Relaxed structures: SnSi3

Films of SnSi3 were cut with (010) or (100) faces. Hydrogen caps every broken bond. Indices refer to the conventional cell of the ordered crystal (Fmm2). On the tetragonal axes of the simpler crystal in which Si and Sn aren't told apart, (010) is of the type {110} and (100) is of the type {001}. The in-plane lattice was held at the bulk's, and all atoms relaxed.

The (010) surface of SnSi3 (Fmm2), 9.7 Å film, hydrogen-capped, relaxed in PBE (VASP):
12
Lattice="4.05 0 0 -2.025 5.1295 0 0 0 23.0014" pbc="T T F"
H 0.85 0.138 6.41
H 3.2 0.138 6.41
Si 2.025 0.078 7.318
Si 2.025 1.657 9.084
Sn 0 3.243 9.061
Si 2.025 0.058 10.858
Si 0 0.058 12.143
Si 0 1.657 13.917
Sn 2.025 3.243 13.94
Si 0 0.078 15.684
H 1.175 0.138 16.591
H 2.875 0.138 16.591

The (100) surface of SnSi3 (Fmm2), 8.1 Å film, hydrogen-capped, relaxed in PBE (VASP):
24
Lattice="7.0614 -0.0017 0 -0.3893 7.0507 0 0 0 21.8327" pbc="T T F"
H 1.367 5.388 6.303
H 5.089 1.865 6.55
H 1.579 1.464 6.812
H 5.297 5.392 6.812
Si 4.542 2.383 7.849
Sn 1.968 4.819 7.824
Si 2.173 2.202 7.979
Si 4.593 4.758 7.979
Si 1.28 1.243 9.933
Sn 5.701 1.286 9.896
Si 5.501 5.703 9.933
Si 0.817 5.909 9.877
Si 2.165 2.178 11.9
Sn 1.976 4.812 11.937
Si 4.616 4.767 11.9
Si 4.542 2.383 11.955
Si 1.257 1.234 13.853
Si 5.509 5.726 13.853
Sn 5.694 1.293 14.009
Si 0.816 5.91 13.983
H 1.961 1.868 15.021
H 4.915 4.989 15.021
H 1.364 5.391 15.283
H 5.092 1.862 15.53
